Relaxed structures: InGaO3

In InGaO3, a fraction x of the In atoms was replaced by Al. Every composition used one cell of 20 atoms with 4 of these sites, and the atoms and the lattice relaxed.

AlGaO3 (P63/mmc), relaxed in PBE (VASP):
{"group": "P6_3/mmc", "cell": {"a": 3.13, "c": 11.921}, "sites": [["Al", "2a", 0, 0, 0], ["Ga", "2d", "1/3", "2/3", 0.75], ["O", "2b", 0, 0, 0.25], ["O", "4f", "1/3", "2/3", 0.5775]]}
